Crystal record: Cr2Mn4Al3 (P-3m1)

Cr2Mn4Al3 was modelled from Ti2Mn4Al3 (P-3m1) by replacing Ti by Cr.

How was it computed?
Structure relaxed by PBEsol in the program VASP. Also run on that structure: SCAN (GPAW). Relaxed separately: the machine-learned potential PET-OMat-S.

Computing times, on virtual CPUs of a shared Intel Xeon server
Method | k-points | One run
PBEsol (VASP) | 9×9×4 | not given
SCAN (GPAW) | 9×9×4 | 1.9 min on 8 CPUs
PET-OMat-S | n/a | under 1 s on 1 CPU
PBEsol+DMFT (w2dynamics) | 12×12×6 | not given
One run is the wall time to compute the 9-atom cell from scratch, at fixed geometry with those k-points, plus any analysis of its bands, orbitals and charges, which differs between methods. DMFT's k-points and times are for primitive cells, which can have fewer atoms, and one run covers its bands and all the iterations of its loop.

The properties listed below are for a state with no moment on Cr or Mn. The formation energy's elemental references include antiferromagnetic fcc Mn. The density of states is a broadened average over interpolated bands, and can be 20% or more from the value at the Fermi level itself.

Where are the atoms?
The crystal is trigonal (P-3m1). Its primitive cell in extended XYZ format, in Å:
9
Lattice="4.045 0 0 -2.0225 3.5031 0 0 0 7.2992" pbc="T T T"
Al 0 0 0
Al 0 2.335 4.124
Al 2.022 1.168 3.176
Cr 0 2.335 1.525
Cr 2.022 1.168 5.774
Mn 0 0 2.52
Mn 0 0 4.779
Mn 0 2.335 6.523
Mn 2.022 1.168 0.776

What is known of its stability?
At 0 K, PET-OMat-S finds no imaginary vibration in a supercell of 36 atoms.

What does the calculation predict?
Property | Method and value
Formation energy (eV/atom) | PBEsol gives −0.178, PET-OMat-S gives −0.184
Volume per atom (Å³) | PBEsol gives 11.49, PET-OMat-S gives 11.98
Bulk modulus (GPa) | PET-OMat-S gives 148
Density of states at E_F (states/eV per atom) | PBEsol gives 0.61, SCAN gives 0.43

It has no band gap in PBEsol, and the states at the Fermi level are mainly Mn d and Cr d. Dynamical mean-field theory (PBEsol+DMFT in w2dynamics; U = 4.5 eV and J = 0.7 eV on Cr d; U = 6 eV and J = 0.76 eV on Mn d) describes the paramagnet at 600 K. Such results depend on U and J. The paramagnet is a Fermi liquid. It has a mass enhancement of 1.4 and no large unscreened d moment.